Relaxed structures: Co5Ni4

In Co5Ni4, one Co atom in 15 (next to 8 Co and 4 Ni) was replaced by Fe, Pd or Au. All runs used one cell of 27 atoms, in which the atoms and the lattice relaxed.

Fe substituting for Co (next to 8 Co and 4 Ni) in Co5Ni4 (I4/mmm), 1 in 15, spin-polarized, relaxed in PBEsol:
{"group": "I4/mmm", "cell": {"a": 7.348, "c": 10.412}, "sites": [["Co", "4e", 0, 0, 0.3332], ["Co", "8h", 0.1664, 0.1664, 0.5], ["Co", "16m", 0.1666, 0.1666, 0.1676], ["Fe", "2a", 0, 0, 0], ["Ni", "8i", 0, 0.3316, 0], ["Ni", "16n", 0, 0.3321, 0.3336]]}

Fe substituting for Co (next to 8 Co and 4 Ni) in Co5Ni4 (I4/mmm), 1 in 15, spin-polarized, relaxed in r2SCAN:
{"group": "I4/mmm", "cell": {"a": 7.378, "c": 10.578}, "sites": [["Co", "4e", 0, 0, 0.3332], ["Co", "8h", 0.1668, 0.1668, 0.5], ["Co", "16m", 0.1668, 0.1668, 0.1687], ["Fe", "2a", 0, 0, 0], ["Ni", "8i", 0, 0.3327, 0], ["Ni", "16n", 0, 0.3346, 0.3341]]}

Pd substituting for Co (next to 8 Co and 4 Ni) in Co5Ni4 (I4/mmm), 1 in 15, spin-polarized, relaxed in PBEsol:
{"group": "I4/mmm", "cell": {"a": 7.386, "c": 10.456}, "sites": [["Co", "4e", 0, 0, 0.3326], ["Co", "8h", 0.1659, 0.1659, 0.5], ["Co", "16m", 0.17, 0.17, 0.1705], ["Ni", "8i", 0, 0.3369, 0], ["Ni", "16n", 0, 0.3316, 0.3336], ["Pd", "2a", 0, 0, 0]]}

Pd substituting for Co (next to 8 Co and 4 Ni) in Co5Ni4 (I4/mmm), 1 in 15, spin-polarized, relaxed in r2SCAN:
{"group": "I4/mmm", "cell": {"a": 7.405, "c": 10.633}, "sites": [["Co", "4e", 0, 0, 0.3335], ["Co", "8h", 0.166, 0.166, 0.5], ["Co", "16m", 0.1699, 0.1699, 0.1709], ["Ni", "8i", 0, 0.3386, 0], ["Ni", "16n", 0, 0.3343, 0.3336], ["Pd", "2a", 0, 0, 0]]}

Au substituting for Co (next to 8 Co and 4 Ni) in Co5Ni4 (I4/mmm), 1 in 15, spin-polarized, relaxed in PBEsol:
{"group": "I4/mmm", "cell": {"a": 7.404, "c": 10.483}, "sites": [["Au", "2a", 0, 0, 0], ["Co", "4e", 0, 0, 0.3326], ["Co", "8h", 0.1654, 0.1654, 0.5], ["Co", "16m", 0.1713, 0.1713, 0.1721], ["Ni", "8i", 0, 0.339, 0], ["Ni", "16n", 0, 0.3316, 0.3336]]}

Au substituting for Co (next to 8 Co and 4 Ni) in Co5Ni4 (I4/mmm), 1 in 15, spin-polarized, relaxed in r2SCAN:
{"group": "I4/mmm", "cell": {"a": 7.425, "c": 10.667}, "sites": [["Au", "2a", 0, 0, 0], ["Co", "4e", 0, 0, 0.3334], ["Co", "8h", 0.1656, 0.1656, 0.5], ["Co", "16m", 0.1714, 0.1714, 0.1726], ["Ni", "8i", 0, 0.3407, 0], ["Ni", "16n", 0, 0.3346, 0.3337]]}
